HfTa2Mo3C6 (Pm)

The starting structure is that of TaC (Fm-3m), with 1/2 of the Ta replaced by Mo and 1/6 of the Ta replaced by Hf in one ordered arrangement.

VASP relaxed the cell in PBEsol, with PBE PAW potentials (C, Mo_sv, Hf_pv, Ta_pv), a 520 eV cutoff, Gaussian smearing of 0.1 eV. A copy was also relaxed with the machine-learned potential PET-OMat-S.

Computing times, on virtual CPUs of a shared server
Method | k-points | One run
PBEsol (VASP) | 6×10×4 | 3.8 min on 2 CPUs
PET-OMat-S | n/a | under 1 s on 1 CPU
One run is the wall time to compute the 12-atom cell from scratch, at fixed geometry with those k-points, plus any analysis of its bands, orbitals and charges, which differs between methods.

The density of states is a broadened average over interpolated bands, and can be 20% or more from the value at the Fermi level itself. The formation energy's elemental references include diamond-cubic C.

Monoclinic, Pm (No. 6), with a = 5.409 Å, b = 3.118 Å, c = 7.650 Å, β = 90.4°
C 1a (0.657, 0, 0.165), 1b (0.169, 1/2, 0.156), 1a (0.009, 0, 0.504), 1b (0.837, 1/2, 0.831), 1b (0.495, 1/2, 0.504), 1a (0.335, 0, 0.839)
Mo 1a (0.973, 0, 0.004), 1b (0.518, 1/2, 0.992), 1a (0.673, 0, 0.668)
Hf 1b (0.830, 1/2, 0.336)
Ta 1a (0.332, 0, 0.328), 1b (0.173, 1/2, 0.673)

Property | PBEsol | PET-OMat-S
Formation energy (eV/atom) | −0.374 | −0.346
Volume per atom (Å³) | 10.75 | 11.03
Bulk modulus (GPa) | n/a | 293
Density of states within 0.4 eV of E_F (states/eV per atom) | 0.40 | n/a

It has no band gap in PBEsol, and the states at the Fermi level are mainly Mo d.

At 0 K, PET-OMat-S finds it unstable, with imaginary vibration in a supercell of 48 atoms (down to 101i cm⁻¹).